Relaxed structures: InGa4BP6

In InGa4BP6, one Ga atom in 8 (site 1 of 4) was replaced by Cd or Pb. All runs used one cell of 24 atoms, in which the atoms and the lattice relaxed.

Cd substituting for Ga (site 1 of 4) in InGa4BP6 (P1), 1 in 8, relaxed in r2SCAN:
24
Lattice="-0.0031 -7.6036 0.0002 2.1951 3.8029 -6.2273 10.0572 -1.8966 0.066" pbc="T T T"
In 12.187 -5.679 -6.097
In 12.176 -1.912 -6.09
P 4.499 -3.803 -5.401
P 4.505 0.009 -5.4
B 8.526 -5.667 -5.085
B 8.479 -1.94 -5.076
P 10.381 -5.646 -4.397
P 10.346 -1.951 -4.398
Ga 4.968 -5.697 -4.125
Ga 4.894 -1.9 -4.126
P 7.212 -5.692 -3.509
P 7.158 -1.906 -3.497
Cd 1.264 1.897 -3.185
Ga 11.061 -3.798 -3.129
P 3.32 -1.899 -2.358
P 3.57 -5.697 -2.265
Ga 7.409 -3.797 -2.054
Ga 7.392 0.001 -2.059
P 9.565 -7.598 -1.372
P 9.61 -3.796 -1.353
Ga 3.809 -7.628 -0.968
Ga 3.834 -3.771 -0.961
P 5.991 -7.635 -0.013
P 6.037 -3.763 0.002

Cd substituting for Ga (site 1 of 4) in InGa4BP6 (P1), 1 in 8, relaxed in PBEsol:
24
Lattice="-0.0027 -7.5525 -0.0011 2.1874 3.7761 -6.2024 10.0227 -1.8844 0.0654" pbc="T T T"
In 12.137 -5.636 -6.068
In 12.124 -1.907 -6.058
P 4.477 -3.778 -5.385
P 4.481 0.007 -5.384
B 8.494 -5.636 -5.071
B 8.444 -1.919 -5.066
P 10.339 -5.619 -4.375
P 10.3 -1.93 -4.375
Ga 4.955 -5.66 -4.113
Ga 4.881 -1.888 -4.108
P 7.194 -5.656 -3.503
P 7.139 -1.892 -3.49
Cd 1.272 1.882 -3.181
Ga 11.031 -3.774 -3.12
P 3.309 -1.888 -2.351
P 3.557 -5.661 -2.261
Ga 7.38 -3.773 -2.044
Ga 7.363 0.001 -2.045
P 9.544 -7.546 -1.388
P 9.578 -3.772 -1.348
Ga 3.802 -7.58 -0.962
Ga 3.822 -3.746 -0.955
P 5.977 -7.581 0.001
P 6.019 -3.742 0.017

Pb substituting for Ga (site 1 of 4) in InGa4BP6 (P1), 1 in 8, relaxed in r2SCAN:
24
Lattice="-0.0006 -7.8696 0.0848 2.148 4.0045 -6.2725 10.0095 -1.9675 0.1431" pbc="T T T"
P 4.421 -3.895 -5.278
P 4.43 0.081 -5.305
B 8.412 -5.708 -5.069
B 8.414 -2.471 -4.85
P 10.286 -5.611 -4.383
P 10.267 -2.265 -4.38
Ga 4.828 -1.92 -4.088
Ga 4.899 -5.836 -3.977
P 7.11 -1.989 -3.459
Pb 1.254 1.996 -3.527
P 7.161 -5.805 -3.402
Ga 11.002 -3.944 -2.91
P 3.284 -1.905 -2.278
Ga 7.412 0.041 -2.125
P 3.617 -5.804 -2.015
Ga 7.303 -3.848 -1.938
P 9.607 -7.874 -1.339
P 9.507 -3.943 -1.177
Ga 3.76 -7.861 -0.82
Ga 3.827 -3.758 -0.818
P 5.964 -7.951 0.088
P 6.002 -3.595 0.06
In 9.962 -9.765 0.192
In 9.95 -5.977 0.169

Pb substituting for Ga (site 1 of 4) in InGa4BP6 (P1), 1 in 8, relaxed in PBEsol:
24
Lattice="-0.0018 -7.8092 0.0756 2.1365 3.9672 -6.2426 9.968 -1.9506 0.1456" pbc="T T T"
P 4.391 -3.87 -5.261
P 4.4 0.072 -5.276
B 8.37 -5.662 -5.046
B 8.372 -2.417 -4.851
P 10.233 -5.54 -4.368
P 10.225 -2.284 -4.369
Ga 4.81 -1.912 -4.065
Ga 4.873 -5.794 -3.964
Pb 1.269 1.972 -3.569
P 7.132 -5.762 -3.398
P 7.082 -1.974 -3.441
Ga 10.967 -3.918 -2.857
P 3.281 -1.899 -2.255
Ga 7.369 0.039 -2.106
P 3.58 -5.758 -2.017
Ga 7.259 -3.825 -1.93
P 9.58 -7.814 -1.386
P 9.451 -3.909 -1.149
Ga 3.745 -7.8 -0.823
Ga 3.815 -3.737 -0.801
P 5.941 -7.883 0.087
P 5.987 -3.593 0.093
In 9.915 -9.665 0.183
In 9.911 -5.954 0.157
